SrZrGe2Si2 (Imm2)

SrZrGe2Si2 was derived from BaZrGe2Si2 (Imm2; itself made from CeGeSi by substitution) by replacing Ba by Sr.

Structure relaxed by PBE in the program GPAW. Relaxed separately: the machine-learned potential PET-OMAD-S.

Computing times, on virtual CPUs of a shared server
Method | k-points | One run
PBE (GPAW) | 9×9×9 | 2.8 min on 8 CPUs
PET-OMAD-S | n/a | under 1 s on 1 CPU
One run is the wall time to compute the 6-atom cell from scratch, at fixed geometry with those k-points, plus any analysis of its bands, orbitals and charges, which differs between methods.

A machine-learned potential finds that this structure, once disturbed, distorts and gains at least 34 meV per atom. The density of states is a broadened average over interpolated bands, and can be 20% or more from the value at the Fermi level itself.

Orthorhombic, Imm2 (No. 44), with a = 3.842 Å, b = 3.903 Å, c = 17.263 Å
Si 2a (0, 0, 0.4791), 2b (0, 1/2, 0.2654)
Ge 2a (0, 0, 0.6854), 2b (0, 1/2, 0.4022)
Zr 2b (1/2, 0, 0.3311)
Sr 2a (0, 0, 0.0808)

At 0 K, PET-OMAD-S finds almost no stiffness against one strain.

Formation energy (eV/atom): PBE gives −0.286, PET-OMAD-S gives −0.383
Volume per atom (Å³): PBE gives 21.57, PET-OMAD-S gives 20.59
Density of states at E_F (states/eV per atom): PBE gives 0.37

It has no band gap in PBE.